Relaxed structures: Si3N4

One point defect at a time was put into Si3N4: N vacancy; Si-on-N antisite; Si vacancy. The perfect cell has 28 atoms. Its lattice was held, and the atoms relaxed.

A neutral Si-on-N antisite in Si3N4 (I-43d), 28-atom cell, spin-polarized, relaxed in PBE (GPAW):
{"group": "R3", "cell": {"a": 9.204, "c": 11.272}, "sites": [["N", "3a", 0, 0, 0.0317], ["N", "3a", 0, 0, 0.5212], ["N", "3a", 0, 0, 0.7824], ["N", "9b", 0.0004, 0.466, 0.4876], ["N", "9b", 0.1396, 0.801, 0.0784], ["N", "9b", 0.1441, 0.7906, 0.5746], ["N", "9b", 0.1517, 0.3666, 0.3226], ["Si", "3a", 0, 0, 0.2634], ["Si", "9b", 0.136, 0.4198, 0.9596], ["Si", "9b", 0.1666, 0.708, 0.2062], ["Si", "9b", 0.1713, 0.7179, 0.7135], ["Si", "9b", 0.1805, 0.4614, 0.4579]]}
